Relaxed structures: Ge3BrI5

In Ge3BrI5, every Ge atom was replaced by Sn or Pb. Each began in the structure of Ge3BrI5, and the atoms and the lattice relaxed within its symmetry.

Ge3BrI5 (P3m1), relaxed in LDA (VASP):
{"group": "P3m1", "cell": {"a": 4.116, "c": 19.858}, "sites": [["Br", "1a", 0, 0, 0.0842], ["Ge", "1a", 0, 0, 0.3271], ["Ge", "1b", "1/3", "2/3", 0.0095], ["Ge", "1c", "2/3", "1/3", 0.6678], ["I", "1a", 0, 0, 0.5798], ["I", "1b", "1/3", "2/3", 0.2393], ["I", "1b", "1/3", "2/3", 0.7562], ["I", "1c", "2/3", "1/3", 0.4155], ["I", "1c", "2/3", "1/3", 0.9207]]}

Ge3BrI5 (P3m1), relaxed in optB88-vdW (CP2K):
{"group": "P3m1", "cell": {"a": 4.271, "c": 20.82}, "sites": [["Br", "1a", 0, 0, 0.0846], ["Ge", "1a", 0, 0, 0.3253], ["Ge", "1b", "1/3", "2/3", 0.0111], ["Ge", "1c", "2/3", "1/3", 0.6679], ["I", "1a", 0, 0, 0.58], ["I", "1b", "1/3", "2/3", 0.2378], ["I", "1b", "1/3", "2/3", 0.7565], ["I", "1c", "2/3", "1/3", 0.4139], ["I", "1c", "2/3", "1/3", 0.9228]]}

Sn3BrI5 (P3m1), relaxed in r2SCAN+rVV10 (our DFT code):
{"group": "P3m1", "cell": {"a": 4.451, "c": 20.798}, "sites": [["Br", "1a", 0, 0, 0.0857], ["I", "1a", 0, 0, 0.5781], ["I", "1b", "1/3", "2/3", 0.2364], ["I", "1b", "1/3", "2/3", 0.7583], ["I", "1c", "2/3", "1/3", 0.4165], ["I", "1c", "2/3", "1/3", 0.9201], ["Sn", "1a", 0, 0, 0.3262], ["Sn", "1b", "1/3", "2/3", 0.0107], ["Sn", "1c", "2/3", "1/3", 0.668]]}

Pb3BrI5 (P3m1), relaxed in LDA (VASP):
{"group": "P3m1", "cell": {"a": 4.452, "c": 20.155}, "sites": [["Br", "1a", 0, 0, 0.0884], ["I", "1a", 0, 0, 0.575], ["I", "1b", "1/3", "2/3", 0.233], ["I", "1b", "1/3", "2/3", 0.7616], ["I", "1c", "2/3", "1/3", 0.4194], ["I", "1c", "2/3", "1/3", 0.9174], ["Pb", "1a", 0, 0, 0.326], ["Pb", "1b", "1/3", "2/3", 0.0111], ["Pb", "1c", "2/3", "1/3", 0.6682]]}

Pb3BrI5 (P3m1), relaxed in r2SCAN+rVV10 (our DFT code):
{"group": "P3m1", "cell": {"a": 4.542, "c": 20.8}, "sites": [["Br", "1a", 0, 0, 0.0865], ["I", "1a", 0, 0, 0.5773], ["I", "1b", "1/3", "2/3", 0.2352], ["I", "1b", "1/3", "2/3", 0.7592], ["I", "1c", "2/3", "1/3", 0.4169], ["I", "1c", "2/3", "1/3", 0.9199], ["Pb", "1a", 0, 0, 0.3258], ["Pb", "1b", "1/3", "2/3", 0.0112], ["Pb", "1c", "2/3", "1/3", 0.6681]]}

Pb3BrI5 (P3m1), relaxed in optB88-vdW (CP2K):
{"group": "P3m1", "cell": {"a": 4.641, "c": 20.979}, "sites": [["Br", "1a", 0, 0, 0.0883], ["I", "1a", 0, 0, 0.5761], ["I", "1b", "1/3", "2/3", 0.2331], ["I", "1b", "1/3", "2/3", 0.7606], ["I", "1c", "2/3", "1/3", 0.4173], ["I", "1c", "2/3", "1/3", 0.9197], ["Pb", "1a", 0, 0, 0.3248], ["Pb", "1b", "1/3", "2/3", 0.0121], ["Pb", "1c", "2/3", "1/3", 0.6681]]}

Sn3BrI5 (P3m1), held on the lattice of Ge3BrI5, relaxed in rVV10 (our DFT code):
{"group": "P3m1", "cell": {"a": 4.256, "c": 20.378}, "sites": [["Br", "1a", 0, 0, 0.0931], ["I", "1a", 0, 0, 0.5705], ["I", "1b", "1/3", "2/3", 0.2295], ["I", "1b", "1/3", "2/3", 0.7659], ["I", "1c", "2/3", "1/3", 0.4246], ["I", "1c", "2/3", "1/3", 0.912], ["Sn", "1a", 0, 0, 0.3267], ["Sn", "1b", "1/3", "2/3", 0.0098], ["Sn", "1c", "2/3", "1/3", 0.668]]}

Sn3BrI5 (P3m1), held on the lattice of Ge3BrI5, relaxed in r2SCAN+rVV10 (our DFT code):
{"group": "P3m1", "cell": {"a": 4.188, "c": 20.477}, "sites": [["Br", "1a", 0, 0, 0.0915], ["I", "1a", 0, 0, 0.5721], ["I", "1b", "1/3", "2/3", 0.2313], ["I", "1b", "1/3", "2/3", 0.7642], ["I", "1c", "2/3", "1/3", 0.4231], ["I", "1c", "2/3", "1/3", 0.9134], ["Sn", "1a", 0, 0, 0.3269], ["Sn", "1b", "1/3", "2/3", 0.0096], ["Sn", "1c", "2/3", "1/3", 0.6679]]}
